Relaxed structures: Sb4S3Te3

Sheets with different numbers of (001) layers were taken from layered Sb4S3Te3, stacked as in the bulk. Indices refer to the conventional cell of the ordered crystal (P2/m). Each sheet stands free in vacuum, and its atoms and in-plane lattice relaxed.

Sb4S3Te3 (P2/m), relaxed in r2SCAN+D3(BJ):
{"group": "P2/m", "cell": {"a": 6.908, "b": 4.085, "c": 10.207, "beta": 98.5}, "sites": [["S", "1e", 0.5, 0.5, 0], ["S", "2n", 0.2537, 0.5, 0.3119], ["Sb", "2m", 0.3904, 0, 0.1748], ["Sb", "2n", 0.1084, 0.5, 0.7926], ["Te", "1a", 0, 0, 0], ["Te", "2m", 0.2397, 0, 0.6157]]}

Sb4S3Te3 (P2/m), relaxed in rVV10:
{"group": "P2/m", "cell": {"a": 7.085, "b": 4.176, "c": 10.188, "beta": 99.26}, "sites": [["S", "1e", 0.5, 0.5, 0], ["S", "2n", 0.2583, 0.5, 0.32], ["Sb", "2m", 0.3915, 0, 0.1802], ["Sb", "2n", 0.1064, 0.5, 0.7891], ["Te", "1a", 0, 0, 0], ["Te", "2m", 0.236, 0, 0.6093]]}

A sheet of Sb4S3Te3 (P2/m), 1 layer, unstable to distortion according to a learned potential, relaxed in r2SCAN+D3(BJ):
10
Lattice="6.9371 0 0 0 4.0704 0 0 0 20.8571" pbc="T T F"
Te 2.246 0 6.563
S 5.671 2.035 7.262
Sb 1.068 2.035 8.342
Sb 4.507 0 8.643
Te 0 0 10.429
S 3.469 2.035 10.429
Sb 2.43 0 12.215
Sb 5.869 2.035 12.516
S 1.266 2.035 13.595
Te 4.691 0 14.294

A sheet of Sb4S3Te3 (P2/m), 1 layer, unstable to distortion according to a learned potential, relaxed in rVV10:
10
Lattice="7.0822 0 0 0 4.1464 0 0 0 20.8571" pbc="T T F"
Te 2.31 0 6.512
S 5.79 2.073 7.189
Sb 1.089 2.073 8.31
Sb 4.609 0 8.593
Te 0 0 10.429
S 3.541 2.073 10.429
Sb 2.473 0 12.264
Sb 5.994 2.073 12.547
S 1.292 2.073 13.668
Te 4.773 0 14.345

A sheet of Sb4S3Te3 (P2/m), 2 layers, relaxed in r2SCAN+D3(BJ):
20
Lattice="6.9319 0 0 0 4.0689 0 0 0 30.9113" pbc="T T F"
Te 1.999 0 6.495
S 5.438 2.034 7.078
Sb 4.266 0 8.306
Sb 0.863 2.034 8.391
S 3.093 2.034 10.162
Te 6.617 0 10.368
Sb 2.156 0 11.917
Sb 5.626 2.034 12.635
S 1.081 2.034 13.443
Te 4.508 0 14.35
Te 0.819 0 16.562
S 4.246 2.034 17.468
Sb 6.632 2.034 18.276
Sb 3.17 0 18.994
Te 5.642 0 20.543
S 2.234 2.034 20.749
Sb 4.463 2.034 22.52
Sb 1.061 0 22.605
S 6.821 2.034 23.833
Te 3.327 0 24.416

A sheet of Sb4S3Te3 (P2/m), 2 layers, relaxed in rVV10:
20
Lattice="7.0806 0 0 0 4.1595 0 0 0 30.9113" pbc="T T F"
Te 2.28 0 6.52
S 5.785 2.08 7.16
Sb 1.099 2.08 8.376
Sb 4.602 0 8.477
Te 7.023 0 10.429
S 3.468 2.08 10.365
Sb 2.464 0 12.144
Sb 5.988 2.08 12.62
S 1.305 2.08 13.635
Te 4.742 0 14.376
Te 0.699 0 16.535
S 4.136 2.08 17.276
Sb 6.534 2.08 18.291
Sb 2.977 0 18.767
Te 5.498 0 20.482
S 1.973 2.08 20.546
Sb 0.839 0 22.434
Sb 4.342 2.08 22.535
S 6.736 2.08 23.752
Te 3.161 0 24.392

A sheet of Sb4S3Te3 (P2/m), 3 layers, relaxed in r2SCAN+D3(BJ):
30
Lattice="6.9317 0 0 0 4.0727 0 0 0 40.9654" pbc="T T F"
Te 2.063 0 6.473
S 5.5 2.036 7.052
Sb 4.332 0 8.272
Sb 0.932 2.036 8.372
S 3.15 2.036 10.133
Te 6.68 0 10.345
Sb 2.215 0 11.887
Sb 5.693 2.036 12.616
S 1.145 2.036 13.419
Te 4.582 0 14.334
Te 0.661 0 16.61
S 4.043 2.036 17.327
Sb 6.393 2.036 18.389
Sb 2.886 0 18.714
Te 5.326 0 20.483
S 1.861 2.036 20.483
Sb 0.835 0 22.252
Sb 4.259 2.036 22.577
S 6.61 2.036 23.639
Te 3.06 0 24.355
Te 6.071 0 26.632
S 2.576 2.036 27.546
Sb 4.96 2.036 28.35
Sb 1.506 0 29.078
Te 3.973 0 30.62
S 0.571 2.036 30.833
Sb 2.79 2.036 32.593
Sb 6.321 0 32.694
S 5.153 2.036 33.914
Te 1.659 0 34.493

A sheet of Sb4S3Te3 (P2/m), 3 layers, relaxed in rVV10:
30
Lattice="7.0828 0 0 0 4.1647 0 0 0 40.9654" pbc="T T F"
Te 2.272 0 6.522
S 5.782 2.082 7.145
Sb 4.594 0 8.437
Sb 1.097 2.082 8.395
S 3.442 2.082 10.338
Te 7.009 0 10.431
Sb 2.45 0 12.111
Sb 5.986 2.082 12.638
S 1.302 2.082 13.623
Te 4.747 0 14.383
Te 0.679 0 16.55
S 4.133 2.082 17.256
Sb 6.54 2.082 18.357
Sb 2.962 0 18.668
Te 5.443 0 20.483
S 1.901 2.082 20.483
Sb 0.84 0 22.298
Sb 4.346 2.082 22.608
S 6.752 2.082 23.709
Te 3.123 0 24.416
Te 6.138 0 26.582
S 2.5 2.082 27.343
Sb 4.899 2.082 28.327
Sb 1.353 0 28.855
Te 3.876 0 30.535
S 0.36 2.082 30.628
Sb 6.291 0 32.528
Sb 2.706 2.082 32.57
S 5.104 2.082 33.82
Te 1.53 0 34.443
